Relaxed structures: Ti6Ir5

Films of Ti6Ir5 with (010) faces were cut to different thicknesses. Each has the bulk's composition, and bare surfaces. The in-plane lattice was held at the bulk's, and all atoms relaxed.

Ti6Ir5 (Cmmm), relaxed in PBEsol:
{"group": "Cmmm", "cell": {"a": 4.236, "b": 12.679, "c": 6.316}, "sites": [["Ir", "2b", 0, 0.5, 0], ["Ir", "4i", 0, 0.1698, 0], ["Ir", "4j", 0, 0.1671, 0.5], ["Ti", "4k", 0, 0, 0.2682], ["Ti", "8n", 0, 0.3401, 0.2586]]}

The (010) surface of Ti6Ir5 (Cmmm), 6.3 Å film, relaxed in r2SCAN:
11
Lattice="6.3458 0 0 0 4.2647 0 0 0 17.3052" pbc="T T F"
Ti 1.525 0 6.449
Ti 4.821 0 6.449
Ir 0 2.132 6.665
Ir 3.173 2.132 6.666
Ir 0 0 8.653
Ti 1.672 2.132 8.653
Ti 4.674 2.132 8.653
Ir 0 2.132 10.64
Ir 3.173 2.132 10.64
Ti 1.525 0 10.856
Ti 4.821 0 10.856

The (010) surface of Ti6Ir5 (Cmmm), 6.3 Å film, relaxed in PBEsol:
11
Lattice="6.316 0 0 0 4.2361 0 0 0 17.3052" pbc="T T F"
Ti 1.521 0 6.467
Ti 4.795 0 6.467
Ir 0 2.118 6.676
Ir 3.158 2.118 6.672
Ir 0 0 8.653
Ti 1.669 2.118 8.653
Ti 4.647 2.118 8.653
Ir 0 2.118 10.63
Ir 3.158 2.118 10.633
Ti 1.521 0 10.838
Ti 4.795 0 10.838

The (010) surface of Ti6Ir5 (Cmmm), 12.7 Å film, relaxed in r2SCAN:
22
Lattice="6.3458 0 0 0 4.2647 0 0 0 23.6446" pbc="T T F"
Ti 1.532 0 6.399
Ti 4.814 0 6.399
Ir 0 2.132 6.634
Ir 3.173 2.132 6.635
Ir 0 0 8.62
Ti 1.682 2.132 8.576
Ti 4.664 2.132 8.576
Ti 1.629 0 10.678
Ti 4.717 0 10.678
Ir 3.173 2.132 10.747
Ir 0 2.132 10.804
Ir 0 0 12.84
Ir 3.173 0 12.898
Ti 1.629 2.132 12.967
Ti 4.717 2.132 12.967
Ir 0 2.132 15.024
Ti 1.682 0 15.069
Ti 4.664 0 15.069
Ir 0 0 17.011
Ir 3.173 0 17.01
Ti 1.532 2.132 17.246
Ti 4.814 2.132 17.246

The (010) surface of Ti6Ir5 (Cmmm), 12.7 Å film, relaxed in PBEsol:
22
Lattice="6.316 0 0 0 4.2361 0 0 0 23.6446" pbc="T T F"
Ti 1.524 0 6.453
Ti 4.792 0 6.453
Ir 0 2.118 6.666
Ir 3.158 2.118 6.663
Ir 0 0 8.642
Ti 1.678 2.118 8.612
Ti 4.638 2.118 8.612
Ti 1.624 0 10.686
Ti 4.692 0 10.686
Ir 0 2.118 10.809
Ir 3.158 2.118 10.757
Ir 0 0 12.835
Ir 3.158 0 12.887
Ti 1.624 2.118 12.959
Ti 4.692 2.118 12.959
Ti 1.678 0 15.033
Ti 4.638 0 15.033
Ir 0 2.118 15.003
Ir 0 0 16.978
Ir 3.158 0 16.981
Ti 1.524 2.118 17.192
Ti 4.792 2.118 17.192

The (010) surface of Ti6Ir5 (Cmmm), 19.0 Å film, relaxed in r2SCAN:
33
Lattice="6.3458 0 0 0 4.2647 0 0 0 29.984" pbc="T T F"
Ti 1.531 0 6.383
Ti 4.815 0 6.383
Ir 0 2.132 6.612
Ir 3.173 2.132 6.612
Ir 0 0 8.599
Ti 1.682 2.132 8.556
Ti 4.664 2.132 8.556
Ti 1.633 0 10.654
Ti 4.713 0 10.654
Ir 3.173 2.132 10.715
Ir 0 2.132 10.787
Ir 0 0 12.827
Ir 3.173 0 12.861
Ti 1.635 2.132 12.941
Ti 4.711 2.132 12.941
Ti 1.698 0 14.992
Ti 4.648 0 14.992
Ir 0 2.132 14.992
Ti 1.635 2.132 17.043
Ti 4.711 2.132 17.043
Ir 3.173 0 17.123
Ir 0 0 17.157
Ir 0 2.132 19.197
Ti 1.633 0 19.33
Ti 4.713 0 19.33
Ir 3.173 2.132 19.269
Ir 0 0 21.385
Ti 1.682 2.132 21.428
Ti 4.664 2.132 21.428
Ir 0 2.132 23.372
Ir 3.173 2.132 23.372
Ti 1.531 0 23.601
Ti 4.815 0 23.601

The (010) surface of Ti6Ir5 (Cmmm), 19.0 Å film, relaxed in PBEsol:
33
Lattice="6.316 0 0 0 4.2361 0 0 0 29.984" pbc="T T F"
Ti 1.523 0 6.458
Ti 4.793 0 6.458
Ir 0 2.118 6.667
Ir 3.158 2.118 6.663
Ir 0 0 8.643
Ti 1.678 2.118 8.613
Ti 4.638 2.118 8.613
Ti 1.626 0 10.685
Ti 4.69 0 10.685
Ir 3.158 2.118 10.75
Ir 0 2.118 10.816
Ir 0 0 12.845
Ir 3.158 0 12.87
Ti 1.631 2.118 12.959
Ti 4.685 2.118 12.959
Ti 1.695 0 14.992
Ti 4.621 0 14.992
Ir 0 2.118 14.992
Ti 1.631 2.118 17.025
Ti 4.685 2.118 17.025
Ir 0 0 17.139
Ir 3.158 0 17.114
Ir 0 2.118 19.168
Ir 3.158 2.118 19.234
Ti 1.626 0 19.299
Ti 4.69 0 19.299
Ir 0 0 21.341
Ti 1.678 2.118 21.371
Ti 4.638 2.118 21.371
Ir 0 2.118 23.317
Ir 3.158 2.118 23.321
Ti 1.523 0 23.526
Ti 4.793 0 23.526
